Relaxed structures: Zr3Ni4Sb2As2

In Zr3Ni4Sb2As2, every Ni atom was replaced by Pd or Pt. Each began in the structure of Zr3Ni4Sb2As2, and the atoms and the lattice relaxed within its symmetry.

Zr3Ni4Sb2As2 (I-42m), relaxed in r2SCAN (VASP):
{"group": "I-42m", "cell": {"a": 5.997, "c": 11.481}, "sites": [["As", "4c", 0, 0.5, 0], ["Ni", "8i", 0.2436, 0.2436, 0.8777], ["Sb", "4e", 0, 0, 0.2653], ["Zr", "2a", 0, 0, 0], ["Zr", "4d", 0, 0.5, 0.25]]}

Zr3Ni4Sb2As2 (I-42m), relaxed in PBEsol (VASP):
{"group": "I-42m", "cell": {"a": 5.955, "c": 11.409}, "sites": [["As", "4c", 0, 0.5, 0], ["Ni", "8i", 0.2438, 0.2438, 0.8783], ["Sb", "4e", 0, 0, 0.2656], ["Zr", "2a", 0, 0, 0], ["Zr", "4d", 0, 0.5, 0.25]]}

Zr3Pd4Sb2As2 (I-42m), relaxed in PBEsol (VASP):
{"group": "I-42m", "cell": {"a": 6.256, "c": 11.873}, "sites": [["As", "4c", 0, 0.5, 0], ["Pd", "8i", 0.2439, 0.2439, 0.8772], ["Sb", "4e", 0, 0, 0.2618], ["Zr", "2a", 0, 0, 0], ["Zr", "4d", 0, 0.5, 0.25]]}

Zr3Pt4Sb2As2 (I-42m), relaxed in PBEsol (VASP):
{"group": "I-42m", "cell": {"a": 6.31, "c": 11.946}, "sites": [["As", "4c", 0, 0.5, 0], ["Pt", "8i", 0.2388, 0.2388, 0.8736], ["Sb", "4e", 0, 0, 0.2671], ["Zr", "2a", 0, 0, 0], ["Zr", "4d", 0, 0.5, 0.25]]}

Zr3Pd4Sb2As2 (I-42m), held on the lattice of Zr3Ni4Sb2As2, relaxed in r2SCAN (VASP):
{"group": "I-42m", "cell": {"a": 5.997, "c": 11.481}, "sites": [["As", "4c", 0, 0.5, 0], ["Pd", "8i", 0.1871, 0.1871, 0.412], ["Sb", "4e", 0, 0, 0.2384], ["Zr", "2a", 0, 0, 0], ["Zr", "4d", 0, 0.5, 0.25]]}

Zr3Pd4Sb2As2 (I-42m), held on the lattice of Zr3Ni4Sb2As2, relaxed in PBEsol (VASP):
{"group": "I-42m", "cell": {"a": 5.955, "c": 11.409}, "sites": [["As", "4c", 0, 0.5, 0], ["Pd", "8i", 0.1833, 0.1833, 0.413], ["Sb", "4e", 0, 0, 0.2369], ["Zr", "2a", 0, 0, 0], ["Zr", "4d", 0, 0.5, 0.25]]}
